Relaxed structures: Sc2NiAl

One point defect at a time was put into Sc2NiAl: Sc vacancy (14-fold site); Ni vacancy. The perfect cell has 32 atoms. Its lattice was held, and the atoms relaxed.

Sc2NiAl (Pmm2), relaxed in PBEsol:
{"group": "Pmm2", "cell": {"a": 3.25, "b": 4.507, "c": 4.717}, "sites": [["Al", "1d", 0.5, 0.5, 0.0698], ["Ni", "1c", 0.5, 0, 0.4371], ["Sc", "1a", 0, 0, 0.9998], ["Sc", "1b", 0, 0.5, 0.5463]]}

Sc2NiAl (Pmm2), relaxed in r2SCAN+rVV10:
{"group": "Pmm2", "cell": {"a": 3.249, "b": 4.523, "c": 4.778}, "sites": [["Al", "1d", 0.5, 0.5, 0.0762], ["Ni", "1c", 0.5, 0, 0.4303], ["Sc", "1a", 0, 0, 0.9967], ["Sc", "1b", 0, 0.5, 0.5499]]}

A neutral Sc vacancy (14-fold site) in Sc2NiAl (Pmm2), 32-atom cell, relaxed in r2SCAN (doubtful: the result may have an error that comes from the set-up or the analysis):
{"group": "Imm2", "cell": {"a": 9.058, "b": 13.034, "c": 9.607}, "sites": [["Al", "4d", 0, 0.1073, 0.2191], ["Al", "4d", 0, 0.1364, 0.7081], ["Al", "4d", 0, 0.3669, 0.7088], ["Al", "4d", 0, 0.3963, 0.1686], ["Ni", "8e", 0.235, 0.1353, 0.533], ["Ni", "8e", 0.2483, 0.383, 0.5427], ["Sc", "2a", 0, 0, 0.4871], ["Sc", "2a", 0, 0, 0.9697], ["Sc", "2b", 0, 0.5, 0.4758], ["Sc", "4c", 0.2232, 0.5, 0.803], ["Sc", "4c", 0.2411, 0, 0.7487], ["Sc", "4d", 0, 0.2419, 0.9757], ["Sc", "4d", 0, 0.2544, 0.4653], ["Sc", "8e", 0.2367, 0.2503, 0.2452]]}

A neutral Sc vacancy (14-fold site) in Sc2NiAl (Pmm2), 32-atom cell, relaxed in PBEsol (doubtful: the result may have an error that comes from the set-up or the analysis):
{"group": "Imm2", "cell": {"a": 9.014, "b": 13.0, "c": 9.434}, "sites": [["Al", "4d", 0, 0.1078, 0.2765], ["Al", "4d", 0, 0.1359, 0.7902], ["Al", "4d", 0, 0.3672, 0.7857], ["Al", "4d", 0, 0.3971, 0.3365], ["Ni", "8e", 0.2342, 0.1363, 0.9717], ["Ni", "8e", 0.2485, 0.3834, 0.9597], ["Sc", "2a", 0, 0, 0.0112], ["Sc", "2a", 0, 0, 0.5283], ["Sc", "2b", 0, 0.5, 0.0218], ["Sc", "4c", 0.2237, 0.5, 0.6953], ["Sc", "4c", 0.2419, 0, 0.7502], ["Sc", "4d", 0, 0.2389, 0.5227], ["Sc", "4d", 0, 0.2567, 0.0337], ["Sc", "8e", 0.2367, 0.2506, 0.255]]}

A neutral Sc vacancy (14-fold site) in Sc2NiAl (Pmm2), 32-atom cell, relaxed in r2SCAN+rVV10 (doubtful: the result may have an error that comes from the set-up or the analysis):
{"group": "Imm2", "cell": {"a": 9.046, "b": 12.994, "c": 9.557}, "sites": [["Al", "4d", 0, 0.1073, 0.2802], ["Al", "4d", 0, 0.1366, 0.7916], ["Al", "4d", 0, 0.3672, 0.7903], ["Al", "4d", 0, 0.3964, 0.3317], ["Ni", "8e", 0.235, 0.1359, 0.9683], ["Ni", "8e", 0.2483, 0.383, 0.9589], ["Sc", "2a", 0, 0, 0.0125], ["Sc", "2a", 0, 0, 0.5303], ["Sc", "2b", 0, 0.5, 0.0245], ["Sc", "4c", 0.223, 0.5, 0.6951], ["Sc", "4c", 0.2411, 0, 0.7504], ["Sc", "4d", 0, 0.2416, 0.5241], ["Sc", "4d", 0, 0.2551, 0.035], ["Sc", "8e", 0.2367, 0.2504, 0.254]]}

A neutral Ni vacancy in Sc2NiAl (Pmm2), 32-atom cell, relaxed in r2SCAN (doubtful: the result may have an error that comes from the set-up or the analysis):
{"group": "Imm2", "cell": {"a": 9.058, "b": 13.034, "c": 9.607}, "sites": [["Al", "4c", 0.2392, 0.5, 0.9659], ["Al", "4c", 0.2423, 0, 0.9637], ["Al", "8e", 0.248, 0.249, 0.962], ["Ni", "2a", 0, 0, 0.8128], ["Ni", "2b", 0, 0.5, 0.2666], ["Ni", "2b", 0, 0.5, 0.8043], ["Ni", "4d", 0, 0.2482, 0.809], ["Ni", "4d", 0, 0.2602, 0.2659], ["Sc", "4d", 0, 0.1212, 0.4519], ["Sc", "4d", 0, 0.1258, 0.031], ["Sc", "4d", 0, 0.3727, 0.0243], ["Sc", "4d", 0, 0.3761, 0.4777], ["Sc", "8e", 0.2174, 0.3748, 0.7256], ["Sc", "8e", 0.2244, 0.1252, 0.7231]]}

A neutral Ni vacancy in Sc2NiAl (Pmm2), 32-atom cell, relaxed in PBEsol (doubtful: the result may have an error that comes from the set-up or the analysis):
{"group": "Imm2", "cell": {"a": 9.014, "b": 13.0, "c": 9.434}, "sites": [["Al", "4c", 0.2393, 0, 0.0318], ["Al", "4c", 0.2435, 0.5, 0.0347], ["Al", "8e", 0.248, 0.2509, 0.0357], ["Ni", "2a", 0, 0, 0.1973], ["Ni", "2a", 0, 0, 0.737], ["Ni", "2b", 0, 0.5, 0.1891], ["Ni", "4d", 0, 0.2409, 0.7376], ["Ni", "4d", 0, 0.252, 0.1927], ["Sc", "4d", 0, 0.1242, 0.5239], ["Sc", "4d", 0, 0.1275, 0.9759], ["Sc", "4d", 0, 0.3749, 0.968], ["Sc", "4d", 0, 0.3793, 0.5499], ["Sc", "8e", 0.2164, 0.125, 0.2737], ["Sc", "8e", 0.2228, 0.3748, 0.2761]]}

A neutral Ni vacancy in Sc2NiAl (Pmm2), 32-atom cell, relaxed in r2SCAN+rVV10 (doubtful: the result may have an error that comes from the set-up or the analysis):
{"group": "Imm2", "cell": {"a": 9.046, "b": 12.994, "c": 9.557}, "sites": [["Al", "4c", 0.2391, 0, 0.0337], ["Al", "4c", 0.2426, 0.5, 0.0362], ["Al", "8e", 0.2479, 0.2511, 0.0376], ["Ni", "2a", 0, 0, 0.1972], ["Ni", "2a", 0, 0, 0.7337], ["Ni", "2b", 0, 0.5, 0.1891], ["Ni", "4d", 0, 0.2398, 0.7345], ["Ni", "4d", 0, 0.2517, 0.1925], ["Sc", "4d", 0, 0.124, 0.5209], ["Sc", "4d", 0, 0.1273, 0.9758], ["Sc", "4d", 0, 0.3744, 0.9689], ["Sc", "4d", 0, 0.3789, 0.547], ["Sc", "8e", 0.2184, 0.1251, 0.2743], ["Sc", "8e", 0.2246, 0.3747, 0.277]]}
